Crystal record: LaCuAuGa2 (I-4m2)

LaCuAuGa2 was built from LaCuAuGe2 (I-4m2) by replacing Ge by Ga.

We optimised the atoms and lattice with plane-wave r2SCAN in our DFT code, keeping the symmetry. For comparison we relaxed it with the hybrid HSE06 (our DFT code), PBEsol (our DFT code) and the machine-learned potential PET-OMAD-S.

Computing times, on virtual CPUs of a shared AMD EPYC server
Method | k-points | One run
r2SCAN (our DFT code) | 9×9×9 | 47 s on 1 CPU
r2SCAN (GPAW) | 9×9×9 | not given
PBEsol (our DFT code) | 9×9×9 | 32 s on 1 CPU
r2SCAN+SOC (our DFT code) | 9×9×9 | 1.7 min on 1 CPU
HSE06 (our DFT code) | 7×7×7 | 59 s on 4 CPUs
PET-OMAD-S | n/a | under 1 s on 1 CPU
One run is the wall time to compute the 5-atom cell from scratch, at fixed geometry with those k-points, plus any analysis of its bands, orbitals and charges, which differs between methods.

HSE06 tends to make a metal's bands too wide and its moments too large, so a GGA is often nearer to measurement. The density of states is a broadened average over interpolated bands, and can be 20% or more from the value at the Fermi level itself.

The crystal is tetragonal (I-4m2). Its primitive cell in extended XYZ format, in Å:
5
Lattice="0 -4.4119 0 -4.4119 0 0 2.206 -2.206 -5.0679" pbc="T T T"
Cu 0 -2.206 -2.534
Ga -2.206 -2.206 -1.253
Ga 0 -4.412 -3.815
La 0 0 0
Au -2.206 -4.412 -2.534

Property | r2SCAN | HSE06 | PBEsol | PET-OMAD-S
Formation energy (eV/atom) | −0.598 | −0.604 | −0.558 | −0.540
Volume per atom (Å³) | 19.73 | 19.96 | 19.21 | 19.14
Bulk modulus (GPa) | n/a | 90 | n/a | 88
Density of states at E_F (states/eV per atom) | 0.54 | 0.45 | 0.59 | n/a
Highest phonon at Γ (cm⁻¹) | n/a | 211 | 220 | 203

It has no band gap in r2SCAN. It has none in HSE06 either.

At 0 K, PBEsol finds a vibration that is very soft or unstable, though HSE06 finds no imaginary vibration at the zone centre.